YVF7 (P21/m)

The starting structure is that of YSnF7 (P21), with Sn replaced by V.

Method
VASP relaxed the atoms and the lattice in PBE+U, with PBE PAW potentials (F, V_pv, Y_sv), a 520 eV cutoff, Gaussian smearing of 0.05 eV, U = 3.25 eV on V d and 4×4×3 k-points along the computed cell's own vectors. r2SCAN was run once at that geometry, with no U, from the same starting spins. The spins are collinear and spin–orbit coupling is left out, so no moment has an orbital part. An atom's moment is the part within a sphere round it, so the atoms' moments needn't add up to the cell's. In a test, such moments on V to Ni lay typically 0.2 to 0.4 μB from measured ordered moments. In a test, a search of spin orders like the one below ended with antiparallel spins for three in four known antiferromagnets, and with parallel ones for seven in eight ferromagnets.

Computing times, on virtual CPUs of a shared server
Method | k-points | Work | Runs | Total CPU time
PBE+U (VASP) | 4×4×3 | 1 cell of 18 atoms, relaxed | 7 | 3.5 h
r2SCAN (VASP) | 4×4×3 | 1 cell of 18 atoms, fixed geometry | 1 | 88 min
A total includes any relaxation, mostly from another method's geometry, and further runs for band edges, spin states, other properties or references, whose cells and meshes can differ.

The PBE+U formation energy is against the pure elements, each relaxed by the same method but with no U on V. It includes the fitted corrections of Wang et al. (2021) that the Materials Project uses: −0.462 eV for each F and −1.700 eV for each V. In a test on known compounds, such values lay typically 0.05 eV per atom from measured enthalpies, and over 0.18 in one case of ten. It doesn't show whether the crystal is stable against other compounds.

Structure
The crystal is monoclinic, P21/m (No. 11), with a = 5.941 Å, b = 5.590 Å, c = 8.489 Å, β = 107.8°. These and the sites are of the conventional cell, and the computed one has 18 atoms.

Element | Site | Position | Spin moment in PBE+U (μB) | Spin moment in r2SCAN (μB)
F | 2a | 0, 0, 0 | 0.00 | 0.00
F | 4f | 0.4217, 0.0091, 0.2675 | 0.01 | 0.01
F | 2e | 0.7338, 1/4, 0.5029 | −0.02 | −0.02
F | 4f | 0.8857, 0.0065, 0.2890 | 0.01 | 0.01
F | 2e | 0.5779, 1/4, 0.0535 | −0.04 | −0.04
V | 2e | 0.6533, 1/4, 0.2735 | 0.99 | 0.98
Y | 2e | 0.1193, 3/4, 0.2053 | 0.00 | 0.00

Results
Property | Method and value
Net spin moment of the 18-atom cell | PBE+U gives 2.00 μB, r2SCAN gives 2.00 μB
Formation energy | PBE+U gives −3.707 eV/atom
Volume | PBE+U gives 14.91 Å³ per atom

In PBE+U the state given has parallel spins, and a gap at the computed k-points. Its spins started with sizes of 3 μB on V. The crystal was first relaxed from a start with parallel spins, and one other pattern of signs was then tried at that geometry. The first state is the one given. The other had antiparallel spins that cancel, and lay within 1 meV per atom of V of it, above or below. So small a difference leaves the true order open. The relaxation kept the symmetry of the atoms and their starting spins. Any distortions of under 0.02 Å were then averaged out. The crystal started in the space group P21 and ended in P21/m.